Relaxed structures: BiSb3Se2Te4

Films of BiSb3Se2Te4 with (010) faces were cut to different thicknesses. Each has the bulk's composition, and bare surfaces. Indices refer to the conventional cell of the ordered crystal (Cm). The in-plane lattice was held at the bulk's, and all atoms relaxed.

BiSb3Se2Te4 (Cm), relaxed in PBE (VASP):
{"group": "Cm", "cell": {"a": 20.994, "b": 4.272, "c": 7.406, "beta": 96.92}, "sites": [["Bi", "2a", 0.4059, 0.5, 0.2922], ["Sb", "2a", 0.0923, 0.5, 0.185], ["Sb", "2a", 0.0958, 0, 0.7114], ["Sb", "2a", 0.4114, 0, 0.8112], ["Se", "2a", 0.0024, 0, 0.9986], ["Se", "2a", 0.1669, 0.5, 0.8947], ["Te", "2a", 0.0041, 0.5, 0.5049], ["Te", "2a", 0.1738, 0, 0.3894], ["Te", "2a", 0.3193, 0, 0.0932], ["Te", "2a", 0.3281, 0.5, 0.6194]]}

The (010) surface of BiSb3Se2Te4 (Cm), 4.2 Å film, relaxed in PBE (VASP):
20
Lattice="7.4061 -0.0018 0 -2.5175 20.8415 0 0 0 15.1093" pbc="T T F"
Te 5.879 3.468 5.059
Sb 0.791 1.745 5.217
Te 1.212 20.652 5.335
Sb 4.195 18.858 5.717
Se -1.042 17.331 6.134
Te 2.038 3.584 6.885
Bi 4.54 2.007 7.102
Se 0.027 0.117 7.177
Te 4.008 7.004 7.472
Sb 0.35 19.013 7.498
Sb 1.609 8.592 7.612
Te 2.749 17.425 7.637
Se -1.232 10.537 7.933
Bi 3.281 12.428 8.007
Te 0.78 14.004 8.224
Se 0.217 6.91 8.975
Sb 5.453 8.438 9.392
Te 2.471 10.231 9.775
Sb -0.468 12.166 9.892
Te 4.62 13.889 10.05

The (010) surface of BiSb3Se2Te4 (Cm), 6.3 Å film, relaxed in PBE (VASP):
30
Lattice="7.4061 -0.0018 0 -2.5175 20.8415 0 0 0 17.2186" pbc="T T F"
Te 0.292 3.913 5.823
Sb 0.777 6.692 6.1
Te 3.524 6.689 6.129
Te 0.583 13.827 6.242
Te 5.696 0.684 6.399
Sb 2.842 2.597 6.555
Bi 3.082 12.207 6.567
Se 5.637 10.346 6.687
Se 4.689 17.551 6.681
Sb 2.504 18.878 7.139
Se 1.819 1.206 8.609
Bi 6.535 2.555 8.609
Te 3.716 4.505 8.609
Se 0.009 7.339 8.609
Sb 4.74 8.669 8.609
Te 1.986 10.305 8.609
Sb -0.739 12.003 8.609
Te 4.295 13.978 8.609
Te 0.344 15.66 8.609
Sb -1.152 18.343 8.609
Sb 2.504 18.878 10.079
Se 5.637 10.346 10.531
Se 4.689 17.551 10.538
Sb 2.842 2.597 10.664
Bi 3.082 12.207 10.652
Te 5.696 0.684 10.819
Te 0.583 13.827 10.977
Sb 0.777 6.692 11.119
Te 3.524 6.689 11.089
Te 0.292 3.913 11.395

The (010) surface of BiSb3Se2Te4 (Cm), 8.4 Å film, relaxed in PBE (VASP):
40
Lattice="7.4061 -0.0018 0 -2.5175 20.8415 0 0 0 19.3279" pbc="T T F"
Te 3.869 7.513 5.238
Sb 4.173 18.968 5.441
Se -1.13 17.285 5.517
Te 1.162 20.68 5.485
Sb 1.572 9.144 5.785
Sb 0.849 1.807 5.891
Te 5.866 3.445 5.99
Se -1.271 10.824 6.374
Se 0.183 7.136 6.566
Bi 3.373 12.6 6.861
Te 2.763 17.113 6.989
Te 0.797 14.075 7.195
Sb 0.303 18.612 7.21
Sb 5.413 8.488 7.354
Se 4.908 20.633 7.406
Bi 4.63 1.588 7.813
Te 2.098 3.222 7.998
Te 2.471 10.222 8.323
Sb -0.377 12.039 8.725
Te 4.717 13.843 9.117
Te 5.976 3.422 10.211
Sb 0.882 1.619 10.603
Te 1.213 20.643 11.005
Te 0.839 13.642 11.33
Bi 3.371 12.009 11.515
Se 6.166 10.212 11.922
Sb 4.154 18.909 11.974
Te 2.056 3.654 12.133
Sb 1.562 8.192 12.118
Te 4.022 6.693 12.339
Bi 4.632 2.18 12.466
Se -1.076 17.557 12.762
Se -0.013 0.403 12.953
Te 4.608 13.865 13.338
Sb -0.41 12.227 13.437
Sb 0.313 19.565 13.543
Se 0.129 6.864 13.811
Te 2.421 10.259 13.843
Sb 5.431 8.547 13.887
Te 2.61 17.934 14.09
